Crystal record: Tm2FeB4 (Ibam)

The starting structure is that of Dy2FeC4 (Ibam), with Dy replaced by Tm, and C replaced by B.

VASP relaxed the atoms and the lattice in PBE, with PBE PAW potentials (B, Fe_pv, Tm_3), a 520 eV cutoff, Gaussian smearing of 0.1 eV and 6×6×6 k-points along the computed cell's own vectors. The spins are collinear and spin–orbit coupling is left out, so no moment has an orbital part. An atom's moment is the part within a sphere round it, so the atoms' moments needn't add up to the cell's. In a test, such moments on V to Ni lay typically 0.2 to 0.4 μB from measured ordered moments. In a test, a search of spin orders like the one below ended with antiparallel spins for three in four known antiferromagnets, and with parallel ones for seven in eight ferromagnets.

Computing times, on virtual CPUs of a shared server
Method | k-points | Work | Runs | Total CPU time
PBE (VASP) | 6×6×6 | 1 cell of 14 atoms, relaxed | 7 | 3.7 h
A total includes any relaxation, mostly from another method's geometry, and further runs for band edges, spin states, other properties or references, whose cells and meshes can differ.

A machine-learned potential finds that the relaxed structure, once disturbed, distorts and gains about 427 meV per atom or more. The 4f electrons of Tm are frozen in the core, as in Tm³⁺, so no computed moment includes theirs. By Hund's rules the free ion has 7 μB, from spin and orbit together, and a crystal's field can lower that. The PBE formation energy is against the pure elements, each relaxed by the same method, and has no fitted corrections. In a test on known compounds, such values lay typically 0.05 eV per atom from measured enthalpies, and over 0.18 in one case of ten. It doesn't show whether the crystal is stable against other compounds.

The crystal is orthorhombic, Ibam (No. 72), with a = 7.733 Å, b = 10.312 Å, c = 5.061 Å. These and the sites are of the conventional cell, and the computed one has 14 atoms.

Element | Site | Position | Spin moment in PBE, without the 4f electrons of Tm (μB)
B | 8j | 0.3563, 0.1363, 0 | 0.10
B | 8j | 0.1615, 0.0911, 0 | −0.06
Fe | 4a | 0, 0, 1/4 | 1.46
Tm | 8j | 0.1828, 0.3644, 0 | 0.06

Net spin moment of the 14-atom cell, without the 4f electrons of Tm: PBE gives 3.46 μB
Formation energy: PBE gives 0.005 eV/atom
Volume: PBE gives 14.41 Å³ per atom

In PBE the state given has parallel spins, and no gap or one of under 0.1 eV. Its spins started with sizes of 3 μB on Fe. The crystal was first relaxed from a start with parallel spins, and two other patterns of signs were then tried at that geometry. The first state is the one given. The nearest other had antiparallel spins that cancel, and lay 28 meV per atom of Fe above it. An order that wasn't tried may lie lower. The relaxation kept the symmetry of the atoms and their starting spins. Any distortions of under 0.02 Å were then averaged out.